Relaxed structures: Zr3MoRh2

One point defect at a time was put into Zr3MoRh2: Mo-on-Zr antisite (8-fold site); Mo vacancy; Rh vacancy. The perfect cell has 24 atoms. Its lattice was held, and the atoms relaxed.

Zr3MoRh2 (P4/mmm), relaxed in PBEsol:
{"group": "P4/mmm", "cell": {"a": 3.292, "c": 9.676}, "sites": [["Mo", "1d", 0.5, 0.5, 0.5], ["Rh", "2h", 0.5, 0.5, 0.1585], ["Zr", "1a", 0, 0, 0], ["Zr", "2g", 0, 0, 0.3348]]}

A neutral Mo-on-Zr antisite (8-fold site) in Zr3MoRh2 (P4/mmm), 24-atom cell, relaxed in r2SCAN:
{"group": "I4/mmm", "cell": {"a": 6.636, "c": 19.565}, "sites": [["Mo", "2a", 0, 0, 0], ["Mo", "8f", 0.25, 0.25, 0.25], ["Rh", "16m", 0.2491, 0.2491, 0.4223], ["Zr", "2b", 0, 0, 0.5], ["Zr", "4c", 0, 0.5, 0], ["Zr", "4e", 0, 0, 0.1614], ["Zr", "4e", 0, 0, 0.3298], ["Zr", "8g", 0, 0.5, 0.1671]]}

A neutral Mo-on-Zr antisite (8-fold site) in Zr3MoRh2 (P4/mmm), 24-atom cell, relaxed in PBEsol:
{"group": "I4/mmm", "cell": {"a": 6.583, "c": 19.352}, "sites": [["Mo", "2a", 0, 0, 0], ["Mo", "8f", 0.25, 0.25, 0.25], ["Rh", "16m", 0.2495, 0.2495, 0.4217], ["Zr", "2b", 0, 0, 0.5], ["Zr", "4c", 0, 0.5, 0], ["Zr", "4e", 0, 0, 0.1621], ["Zr", "4e", 0, 0, 0.3302], ["Zr", "8g", 0, 0.5, 0.1669]]}

A neutral Mo vacancy in Zr3MoRh2 (P4/mmm), 24-atom cell, relaxed in r2SCAN:
{"group": "I4/mmm", "cell": {"a": 6.636, "c": 19.565}, "sites": [["Mo", "2a", 0, 0, 0], ["Mo", "4c", 0, 0.5, 0], ["Rh", "4e", 0, 0, 0.1672], ["Rh", "4e", 0, 0, 0.3269], ["Rh", "8g", 0, 0.5, 0.1711], ["Zr", "8f", 0.25, 0.25, 0.25], ["Zr", "16m", 0.2492, 0.2492, 0.4181]]}

A neutral Mo vacancy in Zr3MoRh2 (P4/mmm), 24-atom cell, relaxed in PBEsol:
{"group": "I4/mmm", "cell": {"a": 6.583, "c": 19.352}, "sites": [["Mo", "2a", 0, 0, 0], ["Mo", "4c", 0, 0.5, 0], ["Rh", "4e", 0, 0, 0.167], ["Rh", "4e", 0, 0, 0.3275], ["Rh", "8g", 0, 0.5, 0.1707], ["Zr", "8f", 0.25, 0.25, 0.25], ["Zr", "16m", 0.2488, 0.2488, 0.418]]}

A neutral Rh vacancy in Zr3MoRh2 (P4/mmm), 24-atom cell, relaxed in r2SCAN:
{"group": "I4mm", "cell": {"a": 6.636, "c": 19.565}, "sites": [["Mo", "2a", 0, 0, 0.5027], ["Mo", "2a", 0, 0, 0.9992], ["Mo", "4b", 0, 0.5, 0.4986], ["Rh", "2a", 0, 0, 0.1717], ["Rh", "2a", 0, 0, 0.6751], ["Rh", "2a", 0, 0, 0.8295], ["Rh", "4b", 0, 0.5, 0.1697], ["Rh", "4b", 0, 0.5, 0.3284], ["Zr", "8c", 0.2468, 0.2468, 0.2509], ["Zr", "8c", 0.2468, 0.2468, 0.4163], ["Zr", "8c", 0.2498, 0.2498, 0.0826]]}

A neutral Rh vacancy in Zr3MoRh2 (P4/mmm), 24-atom cell, relaxed in PBEsol:
{"group": "I4mm", "cell": {"a": 6.583, "c": 19.352}, "sites": [["Mo", "2a", 0, 0, 0.5027], ["Mo", "2a", 0, 0, 0.9989], ["Mo", "4b", 0, 0.5, 0.4987], ["Rh", "2a", 0, 0, 0.1708], ["Rh", "2a", 0, 0, 0.6748], ["Rh", "2a", 0, 0, 0.8297], ["Rh", "4b", 0, 0.5, 0.1695], ["Rh", "4b", 0, 0.5, 0.329], ["Zr", "8c", 0.2466, 0.2466, 0.251], ["Zr", "8c", 0.2469, 0.2469, 0.4163], ["Zr", "8c", 0.2498, 0.2498, 0.0826]]}
